Relaxed structures: Gd2CuO4

Hydrostatic pressure was applied to Gd2CuO4. The atoms and the lattice relaxed at each pressure.

Gd2CuO4 (I4/mmm), at 2 GPa, spin-polarized, relaxed in PBEsol (VASP):
{"group": "I4/mmm", "cell": {"a": 3.845, "c": 11.71}, "sites": [["Cu", "2a", 0, 0, 0], ["Gd", "4e", 0, 0, 0.3503], ["O", "4c", 0, 0.5, 0], ["O", "4d", 0, 0.5, 0.25]]}

Gd2CuO4 (I4/mmm), at 4 GPa, spin-polarized, relaxed in PBEsol (VASP):
{"group": "I4/mmm", "cell": {"a": 3.833, "c": 11.642}, "sites": [["Cu", "2a", 0, 0, 0], ["Gd", "4e", 0, 0, 0.3506], ["O", "4c", 0, 0.5, 0], ["O", "4d", 0, 0.5, 0.25]]}

Gd2CuO4 (I4/mmm), at 8 GPa, spin-polarized, relaxed in PBEsol (VASP):
{"group": "I4/mmm", "cell": {"a": 3.811, "c": 11.514}, "sites": [["Cu", "2a", 0, 0, 0], ["Gd", "4e", 0, 0, 0.3512], ["O", "4c", 0, 0.5, 0], ["O", "4d", 0, 0.5, 0.25]]}
